LiTiIrSi (F-43m)

LiTiIrSi was derived from LiTiIrGe (F-43m) by replacing Ge by Si.

Method
The geometry is from r2SCAN (VASP, 520 eV cutoff) under symmetry constraints. Single-point runs followed with the hybrid HSE06 (VASP).

Computing times, on virtual CPUs of a shared Intel Xeon server
Method | k-points | One run
r2SCAN (VASP) | 8×8×8 | not given
MS2 (GPAW) | 8×8×8 | 47 s on 2 CPUs
TASK (GPAW) | 8×8×8 | 25 s on 2 CPUs
HSEsol (VASP) | 5×5×5 | not given
HSE06 (VASP) | 5×5×5 | not given
RPA@r2SCAN (VASP) | n/a | not given
PBEsol+DMFT (w2dynamics) | 18×18×18 | not given
One run is the wall time to compute the 4-atom cell from scratch, at fixed geometry with those k-points, plus any analysis of its bands, orbitals and charges, which differs between methods. The RPA's time for a cell covers about twenty starts of its program, on the primitive cell and several k-meshes, which count as one run. DMFT's k-points and times are for primitive cells, which can have fewer atoms, and one run covers its bands and all the iterations of its loop.

Spin-orbit coupling is left out of the gap, though the crystal holds Ir. A mobility here is the drift mobility that phonons alone allow, with no impurities, defects or alloy disorder; a Hall mobility can be 0.6 to 2 times that. It is from the Boltzmann equation at the r2SCAN geometry, with bands fitted to a separate HSE06 run and spin–orbit coupling added. The phonons and couplings are PBEsol's, as the program for them takes no meta-GGA. The phonons are adjusted to match the speeds of sound and zone-centre vibrations of r2SCAN (VASP), and PBEsol's permittivity is lowered by a rule tuned to measured ones. In tests with r2SCAN the mobility was 0.7 to 1.2 times the highest measured one for the purest crystals (Si, Ge, GaAs and InP). Across 33 crystals this ratio was typically 1.3, as it was with PBEsol, and between 0.8 and 5 in four cases out of five. A change of under about 10% can be numerical. For electrons, two kinds of valley lie so close in energy that HSE06's usual error could change the mobility greatly.

Structure
data_LiTiIrSi
_symmetry_space_group_name_H-M 'F-43m'
_symmetry_Int_Tables_number 216
_cell_length_a 5.959
_cell_length_b 5.959
_cell_length_c 5.959
_cell_angle_alpha 90
_cell_angle_beta 90
_cell_angle_gamma 90
loop_
_atom_site_label
_atom_site_fract_x
_atom_site_fract_y
_atom_site_fract_z
Li1 0 0 0
Ti1 0.25 0.25 0.25
Si1 0.25 0.25 0.75
Ir1 0 0 0.5

Stability
At 0 K, r2SCAN finds no imaginary vibration at the zone centre. The RPA's numerical error is about 5 meV per atom in a crystal with a clear gap and 15 in one without, or at times three times that, so it doesn't resolve smaller differences. In RPA@r2SCAN (VASP), at the r2SCAN geometry, this crystal's formation energy from the elements is −0.823 eV/atom.

Properties
Band gap (eV): r2SCAN gives 1.24, HSE06 gives 1.86
Formation energy (eV/atom): r2SCAN gives −0.941
Volume per atom (Å³): r2SCAN gives 13.22
Electron mobility at 300 K (mean over directions), in cm²/(V s): r2SCAN gives 106.1

In r2SCAN the gap is indirect; the valence edge is mainly Ti d and Ir d; the conduction edge is mainly Ti d. Dynamical mean-field theory (PBEsol+DMFT in w2dynamics; U = 3.7 eV and J = 0.57 eV on Ti d) describes the paramagnet at 600 K. Such results depend on U and J, and a gap is typically 0.6 eV off. The paramagnet is an insulator, whose states are 49% Ti d just below the gap and 81% just above. It has a gap of about 1.0 eV and no large unscreened d moment.